Computed properties of VPtPdCu (F-43m)

VPtPdCu was derived from FePtPdCu (F-43m) by replacing Fe by V.

We optimised the atoms and lattice with plane-wave r2SCAN in our DFT code, keeping the symmetry. We then ran the hybrid HSE06 (our DFT code) on the result. For comparison we relaxed it with PBEsol (our DFT code) and the machine-learned potential MACE-MPA-0.

Computing times, on virtual CPUs of a shared AMD EPYC server
Method | k-points | One run
r2SCAN (our DFT code) | 11×11×11 | 34 s on 1 CPU
r2SCAN (GPAW) | 11×11×11 | not given
PBEsol (our DFT code) | 11×11×11 | 27 s on 1 CPU
SCAN+rVV10 (VASP) | 11×11×11 | not given
r2SCAN+rVV10 (our DFT code) | 11×11×11 | 24 s on 1 CPU
HSE06 (our DFT code) | 9×9×9 | 88 s on 4 CPUs
HSE12s (our DFT code) | 9×9×9 | 62 s on 4 CPUs
RPA@PBEsol (VASP) | n/a | not given
MACE-MPA-0 | n/a | under 1 s on 1 CPU
PBEsol+DMFT (w2dynamics) | 18×18×18 | not given
One run is the wall time to compute the 4-atom cell from scratch, at fixed geometry with those k-points, plus any analysis of its bands, orbitals and charges, which differs between methods. The RPA's time for a cell covers about twenty starts of its program, on the primitive cell and several k-meshes, which count as one run. DMFT's k-points and times are for primitive cells, which can have fewer atoms, and one run covers its bands and all the iterations of its loop.

A machine-learned potential finds that this structure, once disturbed, distorts and gains at least 106 meV per atom. The Fermi velocity is from interpolated bands, which at times puts it 10 to 20% too low. HSE06 tends to make a metal's bands too wide and its moments too large, so a GGA is often nearer to measurement. The density of states is a broadened average over interpolated bands, and can be 20% or more from the value at the Fermi level itself.

Formation energy (eV/atom): r2SCAN gives −0.246, PBEsol gives −0.214, MACE-MPA-0 gives −0.221
Volume per atom (Å³): r2SCAN gives 13.76, PBEsol gives 13.54, MACE-MPA-0 gives 14.24
Density of states at E_F (states/eV per atom): r2SCAN gives 1.01, HSE06 gives 0.61, PBEsol gives 1.17
Highest phonon at Γ (cm⁻¹): PBEsol gives 207, MACE-MPA-0 gives 171
Mean Fermi velocity (10⁵ m/s): r2SCAN gives 2.3, HSE06 gives 3.0, PBEsol gives 2.0

It has no band gap in r2SCAN. It has none in HSE06 or HSE12s either. Dynamical mean-field theory (PBEsol+DMFT in w2dynamics; U = 5.1 eV and J = 0.7 eV on Pd d; U = 4.9 eV and J = 0.64 eV on V d) describes the paramagnet at 600 K. Such results depend on U and J. The paramagnet is a metal whose quasiparticles are damped, so its mass enhancement is rough. It has a mass enhancement of 1.7 and unscreened d moments of up to 1.1 μB.

At 0 K, PBEsol finds no imaginary vibration at the zone centre, though MACE-MPA-0 finds it unstable against strain. The RPA's numerical error is about 5 meV per atom in a crystal with a clear gap and 15 in one without (40 in a magnetic metal), or at times three times that, so it doesn't resolve smaller differences. In RPA@PBEsol (VASP), at the r2SCAN geometry and so with some strain energy, this crystal's formation energy from the elements is −0.261 eV/atom.

{"space_group": "F-43m (No. 216)", "abc_angstrom": [6.039, 6.039, 6.039], "angles": [90, 90, 90], "sites": [["V", "4a", 0, 0, 0], ["Cu", "4b", 0, 0, 0.5], ["Pd", "4c", 0.25, 0.25, 0.25], ["Pt", "4d", 0.25, 0.25, 0.75]]}